Relaxed structures: Fe6IrGa

In Fe6IrGa, one Ga atom in 4 was replaced by Cd or Hg. All runs used one cell of 32 atoms, in which the atoms and the lattice relaxed.

Fe6IrGa (R-3m), spin-polarized, relaxed in PBEsol:
{"group": "R-3m", "cell": {"a": 4.067, "c": 19.846}, "sites": [["Fe", "6c", 0, 0, 0.1249], ["Fe", "6c", 0, 0, 0.2487], ["Fe", "6c", 0, 0, 0.3752], ["Ga", "3b", 0, 0, 0.5], ["Ir", "3a", 0, 0, 0]]}

Cd substituting for Ga in Fe6IrGa (R-3m), 1 in 4, spin-polarized, relaxed in PBEsol:
{"group": "R-3m", "cell": {"a": 8.178, "c": 19.959}, "sites": [["Cd", "3b", 0, 0, 0.5], ["Fe", "6c", 0, 0, 0.1246], ["Fe", "6c", 0, 0, 0.2486], ["Fe", "6c", 0, 0, 0.3721], ["Fe", "18h", 0.0005, 0.5002, 0.625], ["Fe", "18h", 0.0019, 0.5009, 0.751], ["Fe", "18h", 0.0079, 0.504, 0.8763], ["Ga", "9d", 0, 0.5, 0.5], ["Ir", "3a", 0, 0, 0], ["Ir", "9e", 0, 0.5, 0]]}

Hg substituting for Ga in Fe6IrGa (R-3m), 1 in 4, spin-polarized, relaxed in PBEsol:
{"group": "R-3m", "cell": {"a": 8.184, "c": 19.978}, "sites": [["Fe", "6c", 0, 0, 0.1246], ["Fe", "6c", 0, 0, 0.2484], ["Fe", "6c", 0, 0, 0.3716], ["Fe", "18h", 0.0005, 0.5002, 0.6251], ["Fe", "18h", 0.0022, 0.5011, 0.7509], ["Fe", "18h", 0.0091, 0.5046, 0.8765], ["Ga", "9d", 0, 0.5, 0.5], ["Hg", "3b", 0, 0, 0.5], ["Ir", "3a", 0, 0, 0], ["Ir", "9e", 0, 0.5, 0]]}
